Relaxed structures: ZrTa3Ir4Si4

In ZrTa3Ir4Si4, one Ta atom in 6 (next to 6 Ir, 5 Si and 4 Ta) was replaced by Mn, Nb or Mo. All runs used one cell of 24 atoms, in which the atoms and the lattice relaxed.

Mn substituting for Ta (next to 6 Ir, 5 Si and 4 Ta) in ZrTa3Ir4Si4 (Pm), 1 in 6, spin-polarized, relaxed in r2SCAN:
24
Lattice="6.4101 -3.8401 0.0123 -6.4101 -3.8401 -0.0123 -0.014 3.8401 -7.2895" pbc="T T T"
Ir 0.944 -1.926 -6.817
Ir 0.944 1.926 -6.817
Si -1.494 -1.908 -6.389
Si -1.494 1.908 -6.389
Ta -3.347 0 -6.045
Mn 3.029 0 -6.021
Ta -0.153 0 -4.954
Ta -0.133 -3.84 -4.931
Si -4.65 -1.927 -4.589
Si 1.761 -1.913 -4.576
Ir -2.268 -1.909 -4.131
Ir 4.142 -1.932 -4.119
Ir 2.253 -3.84 -3.164
Ir 2.226 0 -3.157
Si -1.777 -3.84 -2.784
Si -1.789 0 -2.757
Zr 0.137 -5.75 -2.369
Zr 0.137 -1.93 -2.369
Ta -3.059 -1.974 -1.248
Ta 3.351 -1.866 -1.236
Si -4.938 -3.84 -0.873
Si 1.522 -3.84 -0.847
Ir -0.913 -3.84 -0.483
Ir 5.401 -3.84 -0.41

Mn substituting for Ta (next to 6 Ir, 5 Si and 4 Ta) in ZrTa3Ir4Si4 (Pm), 1 in 6, spin-polarized, relaxed in PBEsol:
24
Lattice="6.3663 -3.822 0.0159 -6.3663 -3.822 -0.0159 -0.0181 3.822 -7.2582" pbc="T T T"
Ir 0.927 -1.916 -6.786
Ir 0.927 1.916 -6.786
Si -1.516 -1.925 -6.361
Si -1.516 1.925 -6.361
Ta -3.339 0 -6.008
Mn 2.973 0 -6.007
Ta -0.146 -3.822 -4.901
Ta -0.148 0 -4.94
Si -4.622 -1.927 -4.58
Si 1.745 -1.895 -4.565
Ir -2.257 -1.918 -4.113
Ir 4.109 -1.904 -4.098
Ir 2.237 -3.822 -3.161
Ir 2.226 0 -3.165
Si -1.756 0 -2.764
Si -1.755 -3.822 -2.738
Zr 0.143 -5.719 -2.355
Zr 0.143 -1.925 -2.355
Ta -3.037 -1.927 -1.243
Ta 3.329 -1.895 -1.227
Si -4.884 -3.822 -0.887
Si 1.525 -3.822 -0.827
Ir -0.916 -3.822 -0.451
Ir 5.389 -3.822 -0.417

Nb substituting for Ta (next to 6 Ir, 5 Si and 4 Ta) in ZrTa3Ir4Si4 (Pm), 1 in 6, relaxed in r2SCAN:
24
Lattice="6.4394 -3.8271 0.0118 -6.4394 -3.8271 -0.0118 -0.0135 3.8271 -7.3039" pbc="T T T"
Ir 0.927 -1.918 -6.817
Ir 0.927 1.918 -6.817
Si -1.495 -1.917 -6.407
Si -1.495 1.917 -6.407
Ta -3.373 0 -6.044
Nb 3.068 0 -6.034
Ta -0.158 -3.827 -4.952
Ta -0.157 0 -4.952
Si -4.692 -1.915 -4.584
Si 1.747 -1.912 -4.572
Ir -2.29 -1.909 -4.132
Ir 4.149 -1.918 -4.12
Ir 2.269 -3.827 -3.187
Ir 2.273 0 -3.185
Si -1.777 -3.827 -2.773
Si -1.775 0 -2.771
Zr 0.137 -5.739 -2.363
Zr 0.137 -1.916 -2.363
Ta -3.072 -1.915 -1.264
Ta 3.367 -1.913 -1.252
Si -4.925 -3.827 -0.881
Si 1.513 -3.827 -0.863
Ir -0.956 -3.827 -0.455
Ir 5.49 -3.827 -0.452

Nb substituting for Ta (next to 6 Ir, 5 Si and 4 Ta) in ZrTa3Ir4Si4 (Pm), 1 in 6, relaxed in PBEsol:
24
Lattice="6.3993 -3.8189 0.011 -6.3993 -3.8189 -0.011 -0.0125 3.8189 -7.283" pbc="T T T"
Ir 0.925 -1.914 -6.806
Ir 0.925 1.914 -6.806
Si -1.492 -1.914 -6.386
Si -1.492 1.914 -6.386
Ta -3.357 0 -6.022
Nb 3.045 0 -6.013
Ta -0.159 -3.819 -4.937
Ta -0.156 0 -4.938
Si -4.669 -1.911 -4.572
Si 1.73 -1.907 -4.561
Ir -2.273 -1.905 -4.113
Ir 4.126 -1.914 -4.102
Ir 2.255 -3.819 -3.186
Ir 2.258 0 -3.185
Si -1.757 -3.819 -2.758
Si -1.754 0 -2.756
Zr 0.14 -5.725 -2.355
Zr 0.14 -1.912 -2.355
Ta -3.051 -1.91 -1.265
Ta 3.348 -1.909 -1.254
Si -4.893 -3.819 -0.886
Si 1.506 -3.819 -0.865
Ir -0.951 -3.819 -0.446
Ir 5.455 -3.819 -0.446

Mo substituting for Ta (next to 6 Ir, 5 Si and 4 Ta) in ZrTa3Ir4Si4 (Pm), 1 in 6, relaxed in r2SCAN:
24
Lattice="6.4217 -3.8204 0.0182 -6.4217 -3.8204 -0.0182 -0.0208 3.8204 -7.293" pbc="T T T"
Ir 0.91 -1.92 -6.809
Ir 0.91 1.92 -6.809
Si -1.515 -1.933 -6.39
Si -1.515 1.933 -6.39
Ta -3.385 0 -6.033
Mo 3.043 0 -6.045
Ta -0.153 0 -4.951
Ta -0.175 -3.82 -4.935
Si -4.674 -1.918 -4.598
Si 1.748 -1.903 -4.58
Ir -2.287 -1.916 -4.129
Ir 4.135 -1.905 -4.111
Ir 2.26 -3.82 -3.159
Ir 2.278 0 -3.189
Si -1.769 -3.82 -2.751
Si -1.76 0 -2.788
Zr 0.144 -5.722 -2.367
Zr 0.144 -1.919 -2.367
Ta -3.065 -1.904 -1.26
Ta 3.357 -1.917 -1.242
Si -4.909 -3.82 -0.897
Si 1.518 -3.82 -0.822
Ir 5.47 -3.82 -0.457
Ir -0.958 -3.82 -0.437

Mo substituting for Ta (next to 6 Ir, 5 Si and 4 Ta) in ZrTa3Ir4Si4 (Pm), 1 in 6, relaxed in PBEsol:
24
Lattice="6.3844 -3.8132 0.0171 -6.3844 -3.8132 -0.0171 -0.0194 3.8132 -7.2707" pbc="T T T"
Ir 0.909 -1.916 -6.795
Ir 0.909 1.916 -6.795
Si -1.513 -1.931 -6.37
Si -1.513 1.931 -6.37
Ta -3.366 0 -6.01
Mo 3.021 0 -6.02
Ta -0.175 -3.813 -4.919
Ta -0.151 0 -4.936
Si -4.654 -1.913 -4.584
Si 1.731 -1.9 -4.567
Ir -2.272 -1.914 -4.111
Ir 4.113 -1.9 -4.094
Ir 2.248 -3.813 -3.16
Ir 2.264 0 -3.19
Si -1.74 0 -2.772
Si -1.75 -3.813 -2.734
Zr 0.146 -5.711 -2.357
Zr 0.146 -1.915 -2.357
Ta -3.045 -1.9 -1.261
Ta 3.339 -1.913 -1.244
Si -4.878 -3.813 -0.9
Si 1.512 -3.813 -0.827
Ir -0.952 -3.813 -0.427
Ir 5.438 -3.813 -0.449
